Relaxed structures: LaInGaSn

In LaInGaSn, every Ga atom was replaced by Al, Si or Zn. Each began in the structure of LaInGaSn, and the atoms and the lattice relaxed within its symmetry.

LaInGaSn (Pmmm), relaxed in PBEsol (our DFT code):
{"group": "Pmmm", "cell": {"a": 4.464, "b": 4.563, "c": 4.827}, "sites": [["Ga", "1f", 0.5, 0.5, 0], ["In", "1g", 0, 0.5, 0.5], ["La", "1a", 0, 0, 0], ["Sn", "1d", 0.5, 0, 0.5]]}

LaInGaSn (Pmmm), relaxed in LDA (VASP):
{"group": "Pmmm", "cell": {"a": 4.428, "b": 4.511, "c": 4.792}, "sites": [["Ga", "1f", 0.5, 0.5, 0], ["In", "1g", 0, 0.5, 0.5], ["La", "1a", 0, 0, 0], ["Sn", "1d", 0.5, 0, 0.5]]}

LaInGaSn (Pmmm), relaxed in r2SCAN+SOC (our DFT code):
{"group": "Pmmm", "cell": {"a": 4.515, "b": 4.626, "c": 4.9}, "sites": [["Ga", "1f", 0.5, 0.5, 0], ["In", "1g", 0, 0.5, 0.5], ["La", "1a", 0, 0, 0], ["Sn", "1d", 0.5, 0, 0.5]]}

LaInAlSn (Pmmm), relaxed in PBEsol (our DFT code):
{"group": "Pmmm", "cell": {"a": 4.542, "b": 4.627, "c": 4.694}, "sites": [["Al", "1d", 0.5, 0, 0.5], ["In", "1g", 0, 0.5, 0.5], ["La", "1a", 0, 0, 0], ["Sn", "1f", 0.5, 0.5, 0]]}

LaInAlSn (Pmmm), relaxed in LDA (VASP):
{"group": "Pmmm", "cell": {"a": 4.516, "b": 4.599, "c": 4.641}, "sites": [["Al", "1d", 0.5, 0, 0.5], ["In", "1g", 0, 0.5, 0.5], ["La", "1a", 0, 0, 0], ["Sn", "1f", 0.5, 0.5, 0]]}

LaInAlSn (Pmmm), relaxed in r2SCAN+SOC (our DFT code):
{"group": "Pmmm", "cell": {"a": 4.601, "b": 4.686, "c": 4.751}, "sites": [["Al", "1d", 0.5, 0, 0.5], ["In", "1g", 0, 0.5, 0.5], ["La", "1a", 0, 0, 0], ["Sn", "1f", 0.5, 0.5, 0]]}

LaInSiSn (Pmmm), unstable to distortion according to a learned potential, relaxed in PBEsol (our DFT code):
{"group": "Pmmm", "cell": {"a": 4.443, "b": 4.523, "c": 4.759}, "sites": [["In", "1g", 0, 0.5, 0.5], ["La", "1a", 0, 0, 0], ["Si", "1f", 0.5, 0.5, 0], ["Sn", "1d", 0.5, 0, 0.5]]}

LaInSiSn (Pmmm), unstable to distortion according to a learned potential, relaxed in LDA (VASP):
{"group": "Pmmm", "cell": {"a": 4.42, "b": 4.488, "c": 4.72}, "sites": [["In", "1g", 0, 0.5, 0.5], ["La", "1a", 0, 0, 0], ["Si", "1f", 0.5, 0.5, 0], ["Sn", "1d", 0.5, 0, 0.5]]}

LaInSiSn (Pmmm), unstable to distortion according to a learned potential, relaxed in r2SCAN+SOC (our DFT code):
{"group": "Pmmm", "cell": {"a": 4.499, "b": 4.573, "c": 4.85}, "sites": [["In", "1g", 0, 0.5, 0.5], ["La", "1a", 0, 0, 0], ["Si", "1f", 0.5, 0.5, 0], ["Sn", "1d", 0.5, 0, 0.5]]}

LaInZnSn (Pmmm), unstable to distortion according to a learned potential, relaxed in PBEsol (our DFT code):
{"group": "Pmmm", "cell": {"a": 4.515, "b": 4.614, "c": 4.694}, "sites": [["In", "1g", 0, 0.5, 0.5], ["La", "1a", 0, 0, 0], ["Sn", "1f", 0.5, 0.5, 0], ["Zn", "1d", 0.5, 0, 0.5]]}

LaInZnSn (Pmmm), unstable to distortion according to a learned potential, relaxed in LDA (VASP):
{"group": "Pmmm", "cell": {"a": 4.48, "b": 4.575, "c": 4.641}, "sites": [["In", "1g", 0, 0.5, 0.5], ["La", "1a", 0, 0, 0], ["Sn", "1f", 0.5, 0.5, 0], ["Zn", "1d", 0.5, 0, 0.5]]}

LaInZnSn (Pmmm), unstable to distortion according to a learned potential, relaxed in r2SCAN+SOC (our DFT code):
{"group": "Pmmm", "cell": {"a": 4.569, "b": 4.673, "c": 4.764}, "sites": [["In", "1g", 0, 0.5, 0.5], ["La", "1a", 0, 0, 0], ["Sn", "1f", 0.5, 0.5, 0], ["Zn", "1d", 0.5, 0, 0.5]]}

LaInSiSn (Pmmm), held on the lattice of LaInGaSn, relaxed in r2SCAN (our DFT code):
{"group": "Pmmm", "cell": {"a": 4.515, "b": 4.629, "c": 4.901}, "sites": [["In", "1g", 0, 0.5, 0.5], ["La", "1a", 0, 0, 0], ["Si", "1f", 0.5, 0.5, 0], ["Sn", "1d", 0.5, 0, 0.5]]}

LaInSiSn (Pmmm), held on the lattice of LaInGaSn, relaxed in PBEsol (our DFT code):
{"group": "Pmmm", "cell": {"a": 4.464, "b": 4.563, "c": 4.827}, "sites": [["In", "1g", 0, 0.5, 0.5], ["La", "1a", 0, 0, 0], ["Si", "1f", 0.5, 0.5, 0], ["Sn", "1d", 0.5, 0, 0.5]]}

LaInSiSn (Pmmm), held on the lattice of LaInGaSn, relaxed in LDA (VASP):
{"group": "Pmmm", "cell": {"a": 4.428, "b": 4.511, "c": 4.793}, "sites": [["In", "1g", 0, 0.5, 0.5], ["La", "1a", 0, 0, 0], ["Si", "1f", 0.5, 0.5, 0], ["Sn", "1d", 0.5, 0, 0.5]]}

LaInSiSn (Pmmm), held on the lattice of LaInGaSn, relaxed in r2SCAN+SOC (our DFT code):
{"group": "Pmmm", "cell": {"a": 4.515, "b": 4.626, "c": 4.9}, "sites": [["In", "1g", 0, 0.5, 0.5], ["La", "1a", 0, 0, 0], ["Si", "1f", 0.5, 0.5, 0], ["Sn", "1d", 0.5, 0, 0.5]]}
